Relaxed structures: ZnS

Biaxial strain was applied to ZnS in the (0001) plane. Positive strain is tensile. The atoms and the rest of the lattice relaxed, so that the only stress is the imposed one.

ZnS (P63mc), +3.6% biaxial strain in the (0001) plane, relaxed in PBE (VASP):
{"group": "P6_3mc", "cell": {"a": 3.987, "c": 12.342}, "sites": [["S", "2a", 0, 0, 0.1894], ["S", "2b", "1/3", "2/3", 0.4399], ["Zn", "2a", 0, 0, 0.4978], ["Zn", "2b", "1/3", "2/3", 0.248]]}

ZnS (P63mc), +3.6% biaxial strain in the (0001) plane, other dimensions held, relaxed in PBE (VASP):
{"group": "P6_3mc", "cell": {"a": 3.987, "c": 12.597}, "sites": [["S", "2a", 0, 0, 0.1884], ["S", "2b", "1/3", "2/3", 0.4389], ["Zn", "2a", 0, 0, 0.4988], ["Zn", "2b", "1/3", "2/3", 0.2489]]}
